Relaxed structures: Pd3Ag

Films of Pd3Ag with (111) faces were cut to different thicknesses. Each has the bulk's composition, and bare surfaces. The in-plane lattice was held at the bulk's, and all atoms relaxed.

The (111) surface of Pd3Ag (Pm-3m), 4.5 Å film, relaxed in r2SCAN:
8
Lattice="5.5883 0 0 -2.7941 4.8396 0 0 0 15.2606" pbc="T T F"
Ag 2.794 1.613 6.37
Pd 0 1.626 6.535
Pd -1.386 4.026 6.535
Pd 1.386 4.026 6.535
Pd 1.408 0.813 8.725
Pd 4.18 0.813 8.725
Pd 2.794 3.213 8.725
Ag 0 3.226 8.891

The (111) surface of Pd3Ag (Pm-3m), 4.5 Å film, relaxed in PBEsol:
8
Lattice="5.5373 0 0 -2.7687 4.7955 0 0 0 15.2606" pbc="T T F"
Ag 2.769 1.598 6.375
Pd 0 1.612 6.547
Pd -1.372 3.989 6.547
Pd 1.372 3.989 6.547
Pd 1.396 0.806 8.714
Pd 4.141 0.806 8.714
Pd 2.769 3.183 8.714
Ag 0 3.197 8.886

The (111) surface of Pd3Ag (Pm-3m), 6.8 Å film, relaxed in r2SCAN:
12
Lattice="5.5883 0 0 -2.7941 4.8396 0 0 0 17.5212" pbc="T T F"
Ag 2.794 1.613 6.394
Pd 0 1.608 6.513
Pd -1.402 4.036 6.513
Pd 1.402 4.036 6.513
Pd 1.397 0.807 8.761
Pd 4.191 0.807 8.761
Ag 0 3.226 8.761
Pd 2.794 3.226 8.761
Pd 2.794 0.005 11.008
Pd 1.402 2.417 11.008
Pd 4.187 2.417 11.008
Ag 0 0 11.127

The (111) surface of Pd3Ag (Pm-3m), 6.8 Å film, relaxed in PBEsol:
12
Lattice="5.5373 0 0 -2.7687 4.7955 0 0 0 17.5212" pbc="T T F"
Ag 2.769 1.598 6.411
Pd 0 1.593 6.534
Pd -1.389 3.999 6.534
Pd 1.389 3.999 6.534
Pd 1.384 0.799 8.761
Pd 4.153 0.799 8.761
Ag 0 3.197 8.761
Pd 2.769 3.197 8.761
Pd 2.769 0.005 10.987
Pd 1.389 2.395 10.987
Pd 4.149 2.395 10.987
Ag 0 0 11.11

The (111) surface of Pd3Ag (Pm-3m), 9.0 Å film, relaxed in r2SCAN:
16
Lattice="5.5883 0 0 -2.7941 4.8396 0 0 0 19.7818" pbc="T T F"
Ag 2.794 1.613 6.384
Pd 0 1.608 6.506
Pd -1.402 4.036 6.506
Pd 1.402 4.036 6.506
Pd 1.403 0.81 8.753
Pd 4.185 0.81 8.753
Ag 0 3.226 8.765
Pd 2.794 3.219 8.753
Ag 0 0 11.017
Pd 2.794 0.007 11.029
Pd 1.403 2.416 11.029
Pd 4.185 2.416 11.029
Pd 0 1.619 13.276
Pd -1.392 4.03 13.276
Pd 1.392 4.03 13.276
Ag 2.794 1.613 13.398

The (111) surface of Pd3Ag (Pm-3m), 9.0 Å film, relaxed in PBEsol:
16
Lattice="5.5373 0 0 -2.7687 4.7955 0 0 0 19.7818" pbc="T T F"
Ag 2.769 1.598 6.415
Pd 0 1.592 6.543
Pd -1.39 3.999 6.543
Pd 1.39 3.999 6.543
Pd 1.392 0.803 8.762
Pd 4.146 0.803 8.762
Ag 0 3.197 8.778
Pd 2.769 3.189 8.762
Ag 0 0 11.004
Pd 2.769 0.008 11.02
Pd 1.392 2.394 11.02
Pd 4.146 2.394 11.02
Pd 0 1.605 13.239
Pd -1.379 3.993 13.239
Pd 1.379 3.993 13.239
Ag 2.769 1.598 13.366
